Computed properties of Nb2W2C3 (Imm2)

This crystal was modelled from Ti2W2C3 (Imm2; itself made from Nb4N3 by substitution) by replacing Ti by Nb.

Structure relaxed by r2SCAN in our DFT code. Also run on that structure: the hybrid HSE06 (our DFT code). Relaxed separately: PBEsol (our DFT code) and the machine-learned potential PET-OMat-S.

Computing times, on virtual CPUs of a shared AMD EPYC server
Method | k-points | One run
r2SCAN (our DFT code) | 11×11×11 | 1.8 min on 1 CPU
PBEsol (our DFT code) | 11×11×11 | 72 s on 1 CPU
MS1 (VASP) | 11×11×11 | not given
HSE06 (our DFT code) | 9×9×9 | 57 s on 8 CPUs
PET-OMat-S | n/a | under 1 s on 1 CPU
One run is the wall time to compute the 7-atom cell from scratch, at fixed geometry with those k-points, plus any analysis of its bands, orbitals and charges, which differs between methods.

The formation energy's elemental references include diamond-cubic C. HSE06 tends to make a metal's bands too wide and its moments too large, so a GGA is often nearer to measurement. The density of states is a broadened average over interpolated bands, and can be 20% or more from the value at the Fermi level itself.

The crystal is orthorhombic (Imm2). Its primitive cell in POSCAR format:
Nb2W2C3
1.0
-2.2032 2.1829 4.3365
2.2032 -2.1829 4.3365
2.2032 2.1829 -4.3365
C Nb W
3 2 2
Direct
0.747 0.247 0.5
0.252 0.752 0.5
0.9989 0.9989 0
0.2429 0.2429 0
0.9999 0.4999 0.5
0.4996 0.9996 0.5
0.7598 0.7598 0

Formation energy (eV/atom): r2SCAN gives −0.291, PBEsol gives −0.297, PET-OMat-S gives −0.224
Volume per atom (Å³): r2SCAN gives 11.92, PBEsol gives 11.72, PET-OMat-S gives 12.11
Bulk modulus (GPa): PBEsol gives 312, PET-OMat-S gives 282
Density of states at E_F (states/eV per atom): r2SCAN gives 0.42, HSE06 gives 0.33, PBEsol gives 0.44
Shear modulus (GPa): PBEsol gives 187, PET-OMat-S gives 164
Debye temperature from elasticity (K): PBEsol gives 577, PET-OMat-S gives 543
Highest phonon at Γ (cm⁻¹): PBEsol gives 734, PET-OMat-S gives 710

It has no band gap in r2SCAN, and the states at the Fermi level are mainly Nb d and W d. It has none in HSE06 either.

At 0 K, PBEsol finds an imaginary vibration in a supercell of 448 atoms, which may only come from too few k-points.